Relaxed structures: Ta3Nb3C2N

The amount of S in Ta3Nb3C2N was varied, by putting it in place of one C atom (site 2 of 2) in cells of 27 and 18 atoms. In each cell the atoms and the lattice relaxed.

Ta3Nb3C2N (P3), relaxed in PBEsol (VASP):
{"group": "P3", "cell": {"a": 5.339, "c": 4.917}, "sites": [["C", "1a", 0, 0, 0.9998], ["C", "1c", "2/3", "1/3", 0.5006], ["N", "1b", "1/3", "2/3", 0.5027], ["Nb", "3d", 0.0021, 0.6639, 0.2487], ["Ta", "3d", 0.0011, 0.3365, 0.7503]]}

Ta3Nb3C2N (P3), relaxed in r2SCAN (VASP):
{"group": "P3", "cell": {"a": 5.392, "c": 4.951}, "sites": [["C", "1a", 0, 0, 0.9958], ["C", "1c", "2/3", "1/3", 0.5043], ["N", "1b", "1/3", "2/3", 0.5078], ["Nb", "3d", 0.0017, 0.6633, 0.2468], ["Ta", "3d", 0.0008, 0.3369, 0.7506]]}

S substituting for C (site 2 of 2) in Ta3Nb3C2N (P3), 16.7% S, relaxed in PBEsol (VASP):
{"group": "R3", "cell": {"a": 9.336, "c": 14.881}, "sites": [["C", "3a", 0, 0, 0.0014], ["C", "3a", 0, 0, 0.6654], ["C", "9b", 0.0014, 0.6668, 0.5001], ["N", "9b", 0.0001, 0.3318, 0.8342], ["Nb", "9b", 0.093, 0.545, 0.086], ["Nb", "9b", 0.11, 0.554, 0.4146], ["Nb", "9b", 0.1105, 0.5545, 0.7501], ["S", "3a", 0, 0, 0.3346], ["Ta", "9b", 0.2129, 0.4273, 0.9133], ["Ta", "9b", 0.2217, 0.444, 0.5851], ["Ta", "9b", 0.2219, 0.1107, 0.5827]]}

S substituting for C (site 2 of 2) in Ta3Nb3C2N (P3), 25% S, relaxed in PBEsol (VASP):
18
Lattice="2.7007 -4.6777 0 -5.4014 0 0 0 0 -9.9988" pbc="T T T"
C 0 0 -9.996
Ta -1.801 -3.11 -8.782
Ta -4.493 -1.563 -8.782
Ta -1.808 -0.005 -8.782
C 0 -3.118 -7.589
N -2.701 -1.559 -7.601
Nb -3.658 -2.998 -6.315
Nb -0.976 -1.669 -6.315
Nb -3.468 -0.011 -6.315
S 0 0 -5.024
Ta -1.745 -3.014 -3.672
Ta -4.438 -1.66 -3.672
Ta -1.919 -0.004 -3.672
C 0 -3.118 -2.412
N -2.701 -1.559 -2.424
Nb -3.598 -3.104 -1.212
Nb -0.915 -1.564 -1.212
Nb -3.59 -0.01 -1.212

S substituting for C (site 2 of 2) in Ta3Nb3C2N (P3), 25% S, relaxed in r2SCAN (VASP):
18
Lattice="2.7286 -4.726 0 -5.4571 0 0 0 0 -10.0646" pbc="T T T"
C 0 0 -10.04
Ta -1.816 -3.138 -8.842
Ta -4.538 -1.585 -8.842
Ta -1.832 -0.004 -8.842
C 0 -3.151 -7.656
N -2.729 -1.575 -7.675
Nb -3.698 -3.029 -6.348
Nb -0.985 -1.688 -6.348
Nb -3.503 -0.009 -6.348
S 0 0 -5.036
Ta -1.759 -3.042 -3.699
Ta -4.483 -1.682 -3.699
Ta -1.943 -0.002 -3.699
N -2.729 -1.575 -2.466
C 0 -3.151 -2.445
Nb -3.639 -3.133 -1.209
Nb -0.925 -1.585 -1.209
Nb -3.622 -0.008 -1.209
